Relaxed structures: Pd2ZnIn

In Pd2ZnIn, one In atom in 8 was replaced by Si or Hg. All runs used one cell of 32 atoms, in which the atoms and the lattice relaxed.

Si substituting for In in Pd2ZnIn (P4/mmm), 1 in 8, relaxed in r2SCAN:
{"group": "I4/mmm", "cell": {"a": 8.913, "c": 12.49}, "sites": [["In", "2b", 0, 0, 0.5], ["In", "4c", 0, 0.5, 0], ["In", "8h", 0.2407, 0.2407, 0.5], ["Pd", "16n", 0, 0.2329, 0.1208], ["Pd", "16n", 0, 0.2546, 0.3585], ["Si", "2a", 0, 0, 0], ["Zn", "4d", 0, 0.5, 0.25], ["Zn", "4e", 0, 0, 0.2533], ["Zn", "8f", 0.25, 0.25, 0.25]]}

Si substituting for In in Pd2ZnIn (P4/mmm), 1 in 8, relaxed in PBEsol:
{"group": "I4/mmm", "cell": {"a": 8.866, "c": 12.405}, "sites": [["In", "2b", 0, 0, 0.5], ["In", "4c", 0, 0.5, 0], ["In", "8h", 0.2406, 0.2406, 0.5], ["Pd", "16n", 0, 0.2331, 0.121], ["Pd", "16n", 0, 0.2543, 0.3586], ["Si", "2a", 0, 0, 0], ["Zn", "4d", 0, 0.5, 0.25], ["Zn", "4e", 0, 0, 0.2532], ["Zn", "8f", 0.25, 0.25, 0.25]]}

Si substituting for In in Pd2ZnIn (P4/mmm), 1 in 8, relaxed in HSE06:
{"group": "I4/mmm", "cell": {"a": 8.945, "c": 12.53}, "sites": [["In", "2b", 0, 0, 0.5], ["In", "4c", 0, 0.5, 0], ["In", "8h", 0.2405, 0.2405, 0.5], ["Pd", "16n", 0, 0.2314, 0.1194], ["Pd", "16n", 0, 0.2556, 0.36], ["Si", "2a", 0, 0, 0], ["Zn", "4d", 0, 0.5, 0.25], ["Zn", "4e", 0, 0, 0.2544], ["Zn", "8f", 0.25, 0.25, 0.25]]}

Hg substituting for In in Pd2ZnIn (P4/mmm), 1 in 8, relaxed in r2SCAN:
{"group": "I4/mmm", "cell": {"a": 8.583, "c": 13.617}, "sites": [["Hg", "2a", 0, 0, 0], ["In", "2b", 0, 0, 0.5], ["In", "4c", 0, 0.5, 0], ["In", "8h", 0.2469, 0.2469, 0], ["Pd", "16n", 0, 0.2493, 0.3644], ["Pd", "16n", 0, 0.2526, 0.1389], ["Zn", "4d", 0, 0.5, 0.25], ["Zn", "4e", 0, 0, 0.2499], ["Zn", "8f", 0.25, 0.25, 0.25]]}

Hg substituting for In in Pd2ZnIn (P4/mmm), 1 in 8, relaxed in PBEsol:
{"group": "I4/mmm", "cell": {"a": 8.488, "c": 13.666}, "sites": [["Hg", "2a", 0, 0, 0], ["In", "2b", 0, 0, 0.5], ["In", "4c", 0, 0.5, 0], ["In", "8h", 0.2469, 0.2469, 0], ["Pd", "16n", 0, 0.2494, 0.3641], ["Pd", "16n", 0, 0.2522, 0.1387], ["Zn", "4d", 0, 0.5, 0.25], ["Zn", "4e", 0, 0, 0.2499], ["Zn", "8f", 0.25, 0.25, 0.25]]}

Hg substituting for In in Pd2ZnIn (P4/mmm), 1 in 8, relaxed in HSE06:
{"group": "I4/mmm", "cell": {"a": 8.62, "c": 13.635}, "sites": [["Hg", "2a", 0, 0, 0], ["In", "2b", 0, 0, 0.5], ["In", "4c", 0, 0.5, 0], ["In", "8h", 0.2467, 0.2467, 0], ["Pd", "16n", 0, 0.2492, 0.3658], ["Pd", "16n", 0, 0.2529, 0.1375], ["Zn", "4d", 0, 0.5, 0.25], ["Zn", "4e", 0, 0, 0.2497], ["Zn", "8f", 0.25, 0.25, 0.25]]}
